Computed properties of RbNa2P (P4/mmm)

This crystal was derived from RbK2P (Fm-3m) by rearranging the P and Rb atoms into a pattern of space group P4/mmm, then replacing K by Na.

The geometry is from r2SCAN (our DFT code, 500 eV cutoff) under symmetry constraints. Values from the hybrid HSE06 (our DFT code), PBEsol (our DFT code) and the machine-learned potential MACE-MPA-0 follow a separate relaxation.

Computing times, on virtual CPUs of a shared Intel Xeon server
Method | k-points | One run
r2SCAN (our DFT code) | 10×10×4 | 56 s on 1 CPU
r2SCAN (VASP) | 10×10×4 | not given
PBEsol (our DFT code) | 10×10×4 | 36 s on 1 CPU
r2SCAN+rVV10 (VASP) | 10×10×4 | not given
HSE06 (our DFT code) | 8×8×3 | 56 s on 2 CPUs
HSEsol (our DFT code) | 8×8×3 | 53 s on 2 CPUs
MACE-MPA-0 | n/a | under 1 s on 1 CPU
One run is the wall time to compute the 4-atom cell from scratch, at fixed geometry with those k-points, plus any analysis of its bands, orbitals and charges, which differs between methods.

The cell's proportions changed by 25% as it relaxed. A machine-learned potential finds that this structure, once disturbed, distorts and gains at least 197 meV per atom. The formation energy's elemental references include orthorhombic P. The Fermi velocity is from interpolated bands, which at times puts it 10 to 20% too low. HSE06 tends to make a metal's bands too wide and its moments too large, so a GGA is often nearer to measurement. The density of states is a broadened average over interpolated bands, and can be 20% or more from the value at the Fermi level itself.

The crystal is tetragonal (P4/mmm). Its primitive cell in JSON:
{"lattice_angstrom": [[0.0, 0.0, 3.9567], [-3.9567, 0.0, 0.0], [0.0, -8.2396, 0.0]], "species": ["P", "Rb", "Na", "Na"], "fractional": [[0.0, 0.0, 0.5], [0.0, 0.0, 0.0], [0.5, 0.5, 0.654], [0.5, 0.5, 0.346]]}

Property | r2SCAN | HSE06 | PBEsol | MACE-MPA-0
Formation energy (eV/atom) | 0.016 | 0.109 | 0.069 | 0.062
Volume per atom (Å³) | 32.25 | 32.86 | 32.35 | 32.47
Density of states at E_F (states/eV per atom) | 0.65 | 0.43 | 0.56 | n/a
Highest phonon at Γ (cm⁻¹) | n/a | 228 | 219 | 241
Mean Fermi velocity (10⁵ m/s) | 4.3 | 6.0 | 4.8 | n/a

It has no band gap in r2SCAN. It has none in HSE06 or HSEsol either. LDA in the program GPAW disagrees on the volume per atom, giving 29.54 Å³.

At 0 K, r2SCAN finds it unstable against strain.